Relaxed structures: YAgGe

A uniaxial stress strained YAgGe along [11-20]. Positive strain is tensile. Indices refer to the conventional cell of the ordered crystal (P-62m). The atoms and the rest of the lattice relaxed, so that the only stress is the imposed one.

YAgGe (P-62m), relaxed in PBE (SIESTA):
{"group": "P-62m", "cell": {"a": 7.189, "c": 4.239}, "sites": [["Ag", "3g", 0, 0.2496, 0.5], ["Ge", "1a", 0, 0, 0], ["Ge", "2d", "1/3", "2/3", 0.5], ["Y", "3f", 0, 0.5837, 0]]}

YAgGe (P-62m), -1% uniaxial strain along [11-20], relaxed in r2SCAN (VASP):
{"group": "Amm2", "cell": {"a": 4.222, "b": 12.389, "c": 7.066}, "sites": [["Ag", "2b", 0.5, 0, 0.2499], ["Ag", "4e", 0.5, 0.1251, 0.8754], ["Ge", "2a", 0, 0, 0.001], ["Ge", "4e", 0.5, 0.1665, 0.4998], ["Y", "2a", 0, 0, 0.584], ["Y", "4d", 0, 0.2078, 0.2074]]}

YAgGe (P-62m), -1% uniaxial strain along [11-20], relaxed in PBEsol (VASP):
{"group": "Amm2", "cell": {"a": 4.194, "b": 12.216, "c": 6.969}, "sites": [["Ag", "2b", 0.5, 0, 0.2487], ["Ag", "4e", 0.5, 0.1245, 0.8761], ["Ge", "2a", 0, 0, 0.0012], ["Ge", "4e", 0.5, 0.1665, 0.4997], ["Y", "2a", 0, 0, 0.5814], ["Y", "4d", 0, 0.2092, 0.2086]]}

YAgGe (P-62m), -1% uniaxial strain along [11-20], relaxed in PBE (SIESTA):
{"group": "Amm2", "cell": {"a": 4.254, "b": 12.475, "c": 7.118}, "sites": [["Ag", "2b", 0.5, 0, 0.249], ["Ag", "4e", 0.5, 0.1246, 0.8759], ["Ge", "2a", 0, 0, 0.0014], ["Ge", "4e", 0.5, 0.1665, 0.4994], ["Y", "2a", 0, 0, 0.5828], ["Y", "4d", 0, 0.2086, 0.208]]}

YAgGe (P-62m), -2% uniaxial strain along [11-20], relaxed in r2SCAN (VASP):
{"group": "Amm2", "cell": {"a": 4.235, "b": 12.415, "c": 6.994}, "sites": [["Ag", "2b", 0.5, 0, 0.2494], ["Ag", "4e", 0.5, 0.125, 0.876], ["Ge", "2a", 0, 0, 0.0022], ["Ge", "4e", 0.5, 0.1663, 0.4995], ["Y", "2a", 0, 0, 0.5828], ["Y", "4d", 0, 0.2083, 0.2073]]}

YAgGe (P-62m), -2% uniaxial strain along [11-20], relaxed in PBEsol (VASP):
{"group": "Amm2", "cell": {"a": 4.208, "b": 12.242, "c": 6.898}, "sites": [["Ag", "2b", 0.5, 0, 0.2483], ["Ag", "4e", 0.5, 0.1244, 0.8768], ["Ge", "2a", 0, 0, 0.0024], ["Ge", "4e", 0.5, 0.1663, 0.4993], ["Y", "2a", 0, 0, 0.5804], ["Y", "4d", 0, 0.2096, 0.2084]]}

YAgGe (P-62m), -2% uniaxial strain along [11-20], relaxed in PBE (SIESTA):
{"group": "Amm2", "cell": {"a": 4.27, "b": 12.494, "c": 7.046}, "sites": [["Ag", "2b", 0.5, 0, 0.2485], ["Ag", "4e", 0.5, 0.1245, 0.8765], ["Ge", "2a", 0, 0, 0.002], ["Ge", "4e", 0.5, 0.1665, 0.4994], ["Y", "2a", 0, 0, 0.5817], ["Y", "4d", 0, 0.209, 0.208]]}

YAgGe (P-62m), -3% uniaxial strain along [11-20], relaxed in r2SCAN (VASP):
{"group": "Amm2", "cell": {"a": 4.249, "b": 12.443, "c": 6.923}, "sites": [["Ag", "2b", 0.5, 0, 0.2489], ["Ag", "4e", 0.5, 0.1248, 0.8767], ["Ge", "2a", 0, 0, 0.0036], ["Ge", "4e", 0.5, 0.1661, 0.4991], ["Y", "2a", 0, 0, 0.5817], ["Y", "4d", 0, 0.2087, 0.2071]]}

YAgGe (P-62m), -3% uniaxial strain along [11-20], relaxed in PBEsol (VASP):
{"group": "Amm2", "cell": {"a": 4.223, "b": 12.269, "c": 6.828}, "sites": [["Ag", "2b", 0.5, 0, 0.248], ["Ag", "4e", 0.5, 0.1242, 0.8775], ["Ge", "2a", 0, 0, 0.0038], ["Ge", "4e", 0.5, 0.1661, 0.4988], ["Y", "2a", 0, 0, 0.5794], ["Y", "4d", 0, 0.2101, 0.2081]]}

YAgGe (P-62m), -3% uniaxial strain along [11-20], relaxed in PBE (SIESTA):
{"group": "Amm2", "cell": {"a": 4.284, "b": 12.522, "c": 6.974}, "sites": [["Ag", "2b", 0.5, 0, 0.2485], ["Ag", "4e", 0.5, 0.1244, 0.8771], ["Ge", "2a", 0, 0, 0.0032], ["Ge", "4e", 0.5, 0.1664, 0.4989], ["Y", "2a", 0, 0, 0.5807], ["Y", "4d", 0, 0.2093, 0.2078]]}

YAgGe (P-62m), -3% uniaxial strain along [11-20], other dimensions held, relaxed in r2SCAN (VASP):
{"group": "Amm2", "cell": {"a": 4.209, "b": 12.362, "c": 6.923}, "sites": [["Ag", "2b", 0.5, 0, 0.2491], ["Ag", "4e", 0.5, 0.1248, 0.8764], ["Ge", "2a", 0, 0, 0.0029], ["Ge", "4e", 0.5, 0.1662, 0.4993], ["Y", "2a", 0, 0, 0.5821], ["Y", "4d", 0, 0.2086, 0.2073]]}

YAgGe (P-62m), -3% uniaxial strain along [11-20], other dimensions held, relaxed in PBEsol (VASP):
{"group": "Amm2", "cell": {"a": 4.18, "b": 12.192, "c": 6.828}, "sites": [["Ag", "2a", 0, 0, 0.2483], ["Ag", "4d", 0, 0.1243, 0.8771], ["Ge", "2b", 0.5, 0, 0.0031], ["Ge", "4d", 0, 0.1662, 0.499], ["Y", "2b", 0.5, 0, 0.58], ["Y", "4e", 0.5, 0.2098, 0.2082]]}

YAgGe (P-62m), -3% uniaxial strain along [11-20], other dimensions held, relaxed in PBE (SIESTA):
{"group": "Amm2", "cell": {"a": 4.238, "b": 12.454, "c": 6.974}, "sites": [["Ag", "2b", 0.5, 0, 0.2491], ["Ag", "4e", 0.5, 0.1244, 0.8767], ["Ge", "2a", 0, 0, 0.0027], ["Ge", "4e", 0.5, 0.1663, 0.499], ["Y", "2a", 0, 0, 0.5813], ["Y", "4d", 0, 0.2091, 0.2077]]}
